Trigonal ZrTa2B6 from first principles

This crystal was built from ZrB2 (P6/mmm) by replacing 66.7% of the Zr by Ta in an ordered pattern.

Method
We optimised the atoms and lattice with plane-wave PBEsol in VASP, keeping the symmetry. For comparison we relaxed it with the machine-learned potential PET-OMAD-S.

Computing times, on virtual CPUs of a shared server
Method | k-points | One run
PBEsol (VASP) | 7×7×7 | 62 s on 1 CPU
PET-OMAD-S | n/a | under 1 s on 1 CPU
One run is the wall time to compute the 9-atom cell from scratch, at fixed geometry with those k-points, plus any analysis of its bands, orbitals and charges, which differs between methods.

The thermal expansion is from quasi-harmonic theory to first order, for the perfect crystal. Against 85 measured crystals, PBEsol's mean coefficient was typically 8% off in insulators and 12% in metals, mostly too low, and one time in ten a quarter off or more. The phonons were computed in supercells, with k-meshes of their own and a smearing of 0.3 eV. The learned potential's expansion is only a rough guide: typically 10% off PBEsol's, and at times a third or more. A metal's electrons add a small part, which the learned potential leaves out. The heat capacity is that of harmonic phonons and any free electrons at the static lattice, with the work of expansion. Against 97 measured crystals, PBEsol's heat capacity was typically 1.5% off, and one time in ten 5% or more.

Structure
data_ZrTa2B6
_symmetry_space_group_name_H-M 'R-3m'
_symmetry_Int_Tables_number 166
_cell_length_a 5.391
_cell_length_b 5.391
_cell_length_c 10.023
_cell_angle_alpha 90
_cell_angle_beta 90
_cell_angle_gamma 120
loop_
_atom_site_label
_atom_site_fract_x
_atom_site_fract_y
_atom_site_fract_z
B1 0 0.3315 0.5
Ta1 0 0 0.3316
Zr1 0 0 0

Properties
Method | Formation energy (eV/atom) | Volume per atom (Å³) | Mean linear thermal expansion coefficient at 300 K (10⁻⁶/K) | Heat capacity at constant pressure at 300 K (J/(K·mol of atoms))
PBEsol | −0.845 | 9.34 | 5.33 | 16.4
PET-OMAD-S | −0.859 | 9.32 | 6.36 | 16.7

It has no band gap in PBEsol, and the states at the Fermi level are mainly Ta d, B p and Zr d.

Stability
At 0 K, PBEsol finds no imaginary vibration at the zone centre.